Orthorhombic BaCaZnS3 from first principles

The starting structure is a calculated one from the Open Quantum Materials Database.

How was it computed?
r2SCAN: meta-GGA DFT (our DFT code), gave the structure
HSE06: hybrid DFT (VASP), at the r2SCAN geometry
PBEsol: plane-wave DFT (our DFT code), relaxed for itself
DD-r2SCANH+SOC: dielectric-dependent hybrid DFT (our DFT code), at the r2SCAN geometry

Computing times, on virtual CPUs of a shared AMD EPYC server
Method | k-points | One run
r2SCAN (our DFT code) | 6×6×2 | 74 s on 1 CPU
PBEsol (our DFT code) | 6×6×2 | 33 s on 1 CPU
LAK (VASP) | 6×6×2 | not given
HSE06 (VASP) | 4×4×1 | not given
DD-r2SCANH+SOC (our DFT code) | 4×4×1 | 3.1 min on 4 CPUs
One run is the wall time to compute the 12-atom cell from scratch, at fixed geometry with those k-points, plus any analysis of its bands, orbitals and charges, which differs between methods. One run of DD-r2SCANH+SOC (our DFT code) leaves out the run for its permittivity.

The formation energy's elemental references include the S8 molecule. DD-r2SCANH is a dielectric-dependent global hybrid on r2SCAN, whose share of exact exchange is 1/ε∞. By the cell's electronic permittivity in r2SCAN, 1/ε∞ is 20.8%.

Where are the atoms?
data_BaCaZnS3
_symmetry_space_group_name_H-M 'Cmcm'
_symmetry_Int_Tables_number 63
_cell_length_a 4.081
_cell_length_b 13.658
_cell_length_c 10.604
_cell_angle_alpha 90
_cell_angle_beta 90
_cell_angle_gamma 90
loop_
_atom_site_label
_atom_site_fract_x
_atom_site_fract_y
_atom_site_fract_z
S1 0 0.065 0.25
S2 0 0.3671 0.0731
Ca1 0 0 0
Zn1 0 0.4651 0.25
Ba1 0 0.7462 0.25

Ba has 6 S at 3.21 to 3.23 Å.

What is known of its stability?
At 0 K, r2SCAN finds no imaginary vibration at the zone centre, though PBEsol finds it unstable against strain.

What does the calculation predict?
Property | r2SCAN | HSE06 | PBEsol | DD-r2SCANH+SOC
Band gap (eV) | 2.56 | 3.16 | 1.98 | 3.80
Formation energy (eV/atom) | −1.960 | n/a | −1.731 | n/a
Volume per atom (Å³) | 24.63 | n/a | 23.61 | n/a
Mean static permittivity | 12.0 | n/a | 12.6 | n/a
Harmonic-mean electron mass (m_e) | 0.469 | n/a | 0.454 | n/a
Harmonic-mean hole mass (m_e) | 0.66 | n/a | 0.57 | n/a

In r2SCAN the gap is indirect; the valence edge is mainly S p. mBEEF in the program VASP has no result, as its relaxation didn't settle in 14 steps.